Computed properties of Mg4PdAg2 (R-3m)

This crystal was modelled from Mg4PdAu2 (R-3m) by replacing Au by Ag.

Method
Structure relaxed by r2SCAN in our DFT code. Relaxed separately: the hybrid HSE06 (our DFT code), the machine-learned potential PET-OMat-S and BEEF-vdW (VASP).

Computing times, on virtual CPUs of a shared AMD EPYC server
Method | k-points | One run
r2SCAN (our DFT code) | 9×9×9 | 64 s on 1 CPU
r2SCAN (VASP) | 9×9×9 | not given
BEEF-vdW (VASP) | 9×9×9 | not given
r2SCAN+SOC (our DFT code) | 9×9×9 | 69 s on 2 CPUs
HSE06 (our DFT code) | 7×7×7 | 70 s on 6 CPUs
PET-OMat-S | n/a | under 1 s on 1 CPU
One run is the wall time to compute the 7-atom cell from scratch, at fixed geometry with those k-points, plus any analysis of its bands, orbitals and charges, which differs between methods.

HSE06 tends to make a metal's bands too wide and its moments too large, so a GGA is often nearer to measurement. BEEF-vdW is a GGA with nonlocal correlation for dispersion forces, fitted with surface chemistry in mind. The density of states is a broadened average over interpolated bands, and can be 20% or more from the value at the Fermi level itself.

Properties
Method | Formation energy (eV/atom) | Volume per atom (Å³) | Bulk modulus (GPa) | Density of states at E_F (states/eV per atom)
r2SCAN | −0.297 | 19.12 | n/a | 0.34
HSE06 | −0.343 | 19.45 | n/a | 0.31
PET-OMat-S | −0.326 | 19.63 | 57 | n/a
BEEF-vdW | −0.291 | 20.13 | n/a | 0.37

It has no band gap in r2SCAN. It has none in HSE06 either. The force field EAM has no result, as it relaxes the crystal to another structure.

Stability
At 0 K, PET-OMat-S finds no imaginary vibration in a supercell of 56 atoms.

Structure
data_Mg4PdAg2
_symmetry_space_group_name_H-M 'R-3m'
_symmetry_Int_Tables_number 166
_cell_length_a 4.566
_cell_length_b 4.566
_cell_length_c 22.232
_cell_angle_alpha 90
_cell_angle_beta 90
_cell_angle_gamma 120
loop_
_atom_site_label
_atom_site_fract_x
_atom_site_fract_y
_atom_site_fract_z
Mg1 0 0 0.1265
Mg2 0 0 0.3766
Pd1 0 0 0
Ag1 0 0 0.2534